Relaxed structures: HgZn3S2Se2

In HgZn3S2Se2, every Hg atom was replaced by Be, Mg, Cd or Pb. Each began in the structure of HgZn3S2Se2, and the atoms and the lattice relaxed within its symmetry.

HgZn3S2Se2 (Pm), relaxed in HISS (our DFT code):
{"group": "Pm", "cell": {"a": 6.537, "b": 3.976, "c": 6.927, "beta": 90.03}, "sites": [["Hg", "1a", 0.5026, 0, 0.663], ["S", "1a", 0.6314, 0, 0.3163], ["S", "1b", 0.6361, 0.5, 0.8525], ["Se", "1a", 0.1027, 0, 0.6647], ["Se", "1b", 0.1332, 0.5, 0.1685], ["Zn", "1a", 0.9901, 0, 0.3265], ["Zn", "1b", 0.5125, 0.5, 0.1674], ["Zn", "1b", 0.9915, 0.5, 0.8411]]}

BeZn3S2Se2 (Pm), relaxed in PBEsol (our DFT code):
{"group": "Pm", "cell": {"a": 6.251, "b": 3.78, "c": 6.561, "beta": 90.05}, "sites": [["Be", "1a", 0.5128, 0, 0.3355], ["S", "1a", 0.6178, 0, 0.6455], ["S", "1b", 0.6135, 0.5, 0.1857], ["Se", "1a", 0.1539, 0, 0.3306], ["Se", "1b", 0.1218, 0.5, 0.8362], ["Zn", "1a", 0.9866, 0, 0.6572], ["Zn", "1b", 0.5099, 0.5, 0.8338], ["Zn", "1b", 0.9837, 0.5, 0.1755]]}

BeZn3S2Se2 (Pm), relaxed in r2SCAN (our DFT code):
{"group": "Pm", "cell": {"a": 6.288, "b": 3.805, "c": 6.605, "beta": 90.06}, "sites": [["Be", "1a", 0.5118, 0, 0.3363], ["S", "1a", 0.6181, 0, 0.6457], ["S", "1b", 0.6143, 0.5, 0.1853], ["Se", "1a", 0.153, 0, 0.3309], ["Se", "1b", 0.1215, 0.5, 0.8358], ["Zn", "1a", 0.9871, 0, 0.6575], ["Zn", "1b", 0.5093, 0.5, 0.8336], ["Zn", "1b", 0.9848, 0.5, 0.175]]}

BeZn3S2Se2 (Pm), relaxed in HISS (our DFT code):
{"group": "Pm", "cell": {"a": 6.278, "b": 3.8, "c": 6.6, "beta": 90.07}, "sites": [["Be", "1a", 0.5118, 0, 0.3364], ["S", "1a", 0.6177, 0, 0.645], ["S", "1b", 0.614, 0.5, 0.1858], ["Se", "1a", 0.1536, 0, 0.331], ["Se", "1b", 0.1211, 0.5, 0.8358], ["Zn", "1a", 0.9875, 0, 0.6574], ["Zn", "1b", 0.509, 0.5, 0.8334], ["Zn", "1b", 0.9853, 0.5, 0.1752]]}

MgZn3S2Se2 (Pm), relaxed in HSE06 (our DFT code):
{"group": "Pm", "cell": {"a": 6.487, "b": 3.978, "c": 6.904, "beta": 90.03}, "sites": [["Mg", "1a", 0.5143, 0, 0.6669], ["S", "1a", 0.6253, 0, 0.3246], ["S", "1b", 0.6275, 0.5, 0.8429], ["Se", "1a", 0.1159, 0, 0.6653], ["Se", "1b", 0.1279, 0.5, 0.1673], ["Zn", "1a", 0.9885, 0, 0.33], ["Zn", "1b", 0.5111, 0.5, 0.1665], ["Zn", "1b", 0.9894, 0.5, 0.8364]]}

MgZn3S2Se2 (Pm), relaxed in PBEsol (our DFT code):
{"group": "Pm", "cell": {"a": 6.426, "b": 3.935, "c": 6.843, "beta": 90.04}, "sites": [["Mg", "1a", 0.5149, 0, 0.6665], ["S", "1a", 0.6259, 0, 0.3222], ["S", "1b", 0.6289, 0.5, 0.8461], ["Se", "1a", 0.1138, 0, 0.6646], ["Se", "1b", 0.1287, 0.5, 0.1674], ["Zn", "1a", 0.9877, 0, 0.3291], ["Zn", "1b", 0.5109, 0.5, 0.1671], ["Zn", "1b", 0.9893, 0.5, 0.8371]]}

MgZn3S2Se2 (Pm), relaxed in r2SCAN (our DFT code):
{"group": "Pm", "cell": {"a": 6.462, "b": 3.956, "c": 6.87, "beta": 90.03}, "sites": [["Mg", "1a", 0.5139, 0, 0.6668], ["S", "1a", 0.6259, 0, 0.3235], ["S", "1b", 0.6284, 0.5, 0.8443], ["Se", "1a", 0.115, 0, 0.6651], ["Se", "1b", 0.1285, 0.5, 0.1673], ["Zn", "1a", 0.9881, 0, 0.3295], ["Zn", "1b", 0.511, 0.5, 0.1666], ["Zn", "1b", 0.9892, 0.5, 0.8369]]}

MgZn3S2Se2 (Pm), relaxed in HISS (our DFT code):
{"group": "Pm", "cell": {"a": 6.454, "b": 3.954, "c": 6.868, "beta": 90.02}, "sites": [["Mg", "1a", 0.5142, 0, 0.6668], ["S", "1a", 0.6258, 0, 0.3239], ["S", "1b", 0.6281, 0.5, 0.8439], ["Se", "1a", 0.115, 0, 0.6652], ["Se", "1b", 0.1281, 0.5, 0.1673], ["Zn", "1a", 0.9885, 0, 0.3297], ["Zn", "1b", 0.5109, 0.5, 0.1666], ["Zn", "1b", 0.9895, 0.5, 0.8367]]}

PbZn3S2Se2 (Pm), relaxed in PBEsol (our DFT code):
{"group": "Pm", "cell": {"a": 6.656, "b": 3.98, "c": 7.2, "beta": 95.97}, "sites": [["Pb", "1a", 0.4916, 0, 0.6325], ["S", "1a", 0.6608, 0, 0.2754], ["S", "1b", 0.6309, 0.5, 0.8653], ["Se", "1a", 0.0602, 0, 0.6853], ["Se", "1b", 0.1503, 0.5, 0.1882], ["Zn", "1a", 0.005, 0, 0.3317], ["Zn", "1b", 0.5204, 0.5, 0.1591], ["Zn", "1b", 0.9807, 0.5, 0.8625]]}

PbZn3S2Se2 (Pm), relaxed in r2SCAN (our DFT code):
{"group": "Pm", "cell": {"a": 6.709, "b": 4.001, "c": 7.262, "beta": 96.04}, "sites": [["Pb", "1a", 0.4907, 0, 0.6335], ["S", "1a", 0.6611, 0, 0.2755], ["S", "1b", 0.6305, 0.5, 0.8647], ["Se", "1a", 0.0603, 0, 0.6859], ["Se", "1b", 0.1509, 0.5, 0.1884], ["Zn", "1a", 0.004, 0, 0.331], ["Zn", "1b", 0.5217, 0.5, 0.1584], ["Zn", "1b", 0.9807, 0.5, 0.8626]]}

PbZn3S2Se2 (Pm), relaxed in HISS (our DFT code):
{"group": "Pm", "cell": {"a": 6.676, "b": 3.999, "c": 7.298, "beta": 95.51}, "sites": [["Pb", "1a", 0.4951, 0, 0.6399], ["S", "1a", 0.6588, 0, 0.2772], ["S", "1b", 0.6301, 0.5, 0.8666], ["Se", "1a", 0.0616, 0, 0.6828], ["Se", "1b", 0.1483, 0.5, 0.1846], ["Zn", "1a", 0.0026, 0, 0.328], ["Zn", "1b", 0.5214, 0.5, 0.1604], ["Zn", "1b", 0.9821, 0.5, 0.8606]]}

PbZn3S2Se2 (Pm), relaxed in LDA (CP2K):
{"group": "Pm", "cell": {"a": 6.633, "b": 3.929, "c": 7.066, "beta": 97.2}, "sites": [["Pb", "1a", 0.4825, 0, 0.624], ["S", "1a", 0.6659, 0, 0.2726], ["S", "1b", 0.6267, 0.5, 0.8578], ["Se", "1a", 0.0642, 0, 0.6932], ["Se", "1b", 0.1543, 0.5, 0.1941], ["Zn", "1a", 0.0088, 0, 0.3367], ["Zn", "1b", 0.5208, 0.5, 0.156], ["Zn", "1b", 0.9768, 0.5, 0.8656]]}

PbZn3S2Se2 (Pm), held on the lattice of HgZn3S2Se2, relaxed in HSE06 (our DFT code):
{"group": "Pm", "cell": {"a": 6.576, "b": 4.004, "c": 6.974, "beta": 90.02}, "sites": [["Pb", "1a", 0.4992, 0, 0.6398], ["S", "1a", 0.6612, 0, 0.2661], ["S", "1b", 0.6328, 0.5, 0.8603], ["Se", "1a", 0.0594, 0, 0.682], ["Se", "1b", 0.1456, 0.5, 0.1843], ["Zn", "1a", 0.0015, 0, 0.3348], ["Zn", "1b", 0.5163, 0.5, 0.167], ["Zn", "1b", 0.984, 0.5, 0.8656]]}

PbZn3S2Se2 (Pm), held on the lattice of HgZn3S2Se2, relaxed in PBEsol (our DFT code):
{"group": "Pm", "cell": {"a": 6.508, "b": 3.955, "c": 6.897, "beta": 90.04}, "sites": [["Pb", "1a", 0.4956, 0, 0.622], ["S", "1a", 0.6739, 0, 0.2471], ["S", "1b", 0.6244, 0.5, 0.8514], ["Se", "1a", 0.0608, 0, 0.6955], ["Se", "1b", 0.1476, 0.5, 0.1941], ["Zn", "1a", 0.0049, 0, 0.3487], ["Zn", "1b", 0.5167, 0.5, 0.1636], ["Zn", "1b", 0.9761, 0.5, 0.8777]]}

PbZn3S2Se2 (Pm), held on the lattice of HgZn3S2Se2, relaxed in r2SCAN (our DFT code):
{"group": "Pm", "cell": {"a": 6.553, "b": 3.978, "c": 6.948, "beta": 90.06}, "sites": [["Pb", "1a", 0.4953, 0, 0.6312], ["S", "1a", 0.6684, 0, 0.2581], ["S", "1b", 0.6284, 0.5, 0.8565], ["Se", "1a", 0.0578, 0, 0.6883], ["Se", "1b", 0.1482, 0.5, 0.1885], ["Zn", "1a", 0.0042, 0, 0.3407], ["Zn", "1b", 0.5181, 0.5, 0.1652], ["Zn", "1b", 0.9797, 0.5, 0.8715]]}

PbZn3S2Se2 (Pm), held on the lattice of HgZn3S2Se2, relaxed in HISS (our DFT code):
{"group": "Pm", "cell": {"a": 6.536, "b": 3.976, "c": 6.927, "beta": 90.03}, "sites": [["Pb", "1a", 0.4967, 0, 0.6346], ["S", "1a", 0.6666, 0, 0.26], ["S", "1b", 0.6285, 0.5, 0.8562], ["Se", "1a", 0.0585, 0, 0.6871], ["Se", "1b", 0.1474, 0.5, 0.1875], ["Zn", "1a", 0.0038, 0, 0.339], ["Zn", "1b", 0.5176, 0.5, 0.1657], ["Zn", "1b", 0.9807, 0.5, 0.8698]]}
